Crystal record: VFeSi (F-43m)

VFeSi was derived from VCoSi (F-43m; itself made from CoSi2 by substitution) by replacing Co by Fe.

Structure relaxed by PBEsol in the program GPAW. Relaxed separately: the machine-learned potential PET-OMat-S.

Computing times, on virtual CPUs of a shared server
Method | k-points | One run
PBEsol (GPAW) | 12×12×12 | 59 s on 2 CPUs
PET-OMat-S | n/a | under 1 s on 1 CPU
One run is the wall time to compute the 3-atom cell from scratch, at fixed geometry with those k-points, plus any analysis of its bands, orbitals and charges, which differs between methods.

The density of states is a broadened average over interpolated bands, and can be 20% or more from the value at the Fermi level itself. The properties listed below are for a state with no moment on Fe. The Fermi velocity is from interpolated bands, which at times puts it 10 to 20% too low.

data_VFeSi
_symmetry_space_group_name_H-M 'F-43m'
_symmetry_Int_Tables_number 216
_cell_length_a 5.406
_cell_length_b 5.406
_cell_length_c 5.406
_cell_angle_alpha 90
_cell_angle_beta 90
_cell_angle_gamma 90
loop_
_atom_site_label
_atom_site_fract_x
_atom_site_fract_y
_atom_site_fract_z
Si1 0.25 0.25 0.25
V1 0.25 0.25 0.75
Fe1 0 0 0

Property | PBEsol | PET-OMat-S
Formation energy (eV/atom) | −0.349 | −0.332
Volume per atom (Å³) | 13.17 | 13.58
Bulk modulus (GPa) | n/a | 176
Density of states at E_F (states/eV per atom) | 1.38 | n/a
Highest phonon at Γ (cm⁻¹) | 344 | 333
Mean Fermi velocity (10⁵ m/s) | 2.2 | n/a

It has no band gap in PBEsol, and the states at the Fermi level are mainly Fe d and V d.

At 0 K, PBEsol finds no imaginary vibration at the zone centre.